Trigonal InRhTe2 from first principles

This crystal was built from AuRhTe2 (R-3m) by replacing Au by In.

PBEsol: plane-wave DFT (our DFT code), gave the structure
MACE-MPA-0: machine-learned potential, relaxed for itself

Computing times, on virtual CPUs of a shared AMD EPYC server
Method | k-points | One run
PBEsol (our DFT code) | 11×11×11 | 48 s on 1 CPU
r2SCAN (our DFT code) | 11×11×11 | 50 s on 1 CPU
MS1 (VASP) | 11×11×11 | not given
HSE06 (our DFT code) | 9×9×9 | 70 s on 8 CPUs
HSE12s (our DFT code) | 9×9×9 | 93 s on 8 CPUs
MACE-MPA-0 | n/a | under 1 s on 1 CPU
PBEsol+DMFT (w2dynamics) | 10×10×10 | not given
One run is the wall time to compute the 4-atom cell from scratch, at fixed geometry with those k-points, plus any analysis of its bands, orbitals and charges, which differs between methods. DMFT's k-points and times are for primitive cells, which can have fewer atoms, and one run covers its bands and all the iterations of its loop.

The cell's proportions changed by 27% as it relaxed. A machine-learned potential finds that this structure, once disturbed, distorts and gains at least 104 meV per atom. The plasma energy is the unscreened one, from the bands' slopes on the Fermi surface, which was sampled on a fine grid of its own, and not on the k-mesh. It is not the plasmon's energy, which is shifted by transitions between bands. Among metals that have been measured, Drude fits to optical data mostly come within 10% of such values for simple and noble metals. They are up to about 40% lower for transition metals and their compounds, and lower still for strongly correlated ones. The mean over directions is a root mean square, and can be far from the value in any one direction: here the values in the basal plane and along c differ by a factor of up to 2.9. The product ρλ of resistivity and mean free path follows from the Fermi surface alone, which was sampled on a fine grid of its own, and not on the k-mesh. It assumes one mean free path λ for all electrons, and gives neither ρ nor λ by itself. The smaller it is, the less resistivity a thin film's or wire's surfaces add. As a guide to real films it is rough: among metals that have been measured, fits to resistivity against thickness match it for some, and are larger for most, at times tenfold. The mean over directions is a harmonic one, and can be far from the value in any one direction: here the values in the basal plane and along c differ by a factor of up to 5.0.

The crystal is trigonal (R-3m). Its primitive cell in fractional coordinates:
a, b, c = 3.766, 3.766, 9.618 Å; α, β, γ = 90°, 101.29°, 120°
Rh 0 0.5 0.5
Te 0.2299 0.115 0.3449
Te 0.7701 0.885 0.6551
In 0 0 0

Method | Formation energy (eV/atom) | Volume per atom (Å³) | Drude plasma energy (mean over directions), in eV | Resistivity times mean free path, ρλ (mean over directions), in 10⁻¹⁶ Ω m²
PBEsol | −0.161 | 28.76 | 3.92 | 18.4
MACE-MPA-0 | −0.246 | 31.20 | n/a | n/a

It has no band gap in PBEsol. It has none in HSE06 or HSE12s either. Dynamical mean-field theory (PBEsol+DMFT in w2dynamics; U = 4.5 eV and J = 0.67 eV on Rh d; a static U of 2 eV on Te p) describes the paramagnet at 600 K. Such results depend on U and J, and some true Mott insulators stay metals. The paramagnet is a Fermi liquid. It has a mass enhancement of 1.0 and no large unscreened d moment.

At 0 K, PBEsol finds a vibration that is very soft or unstable.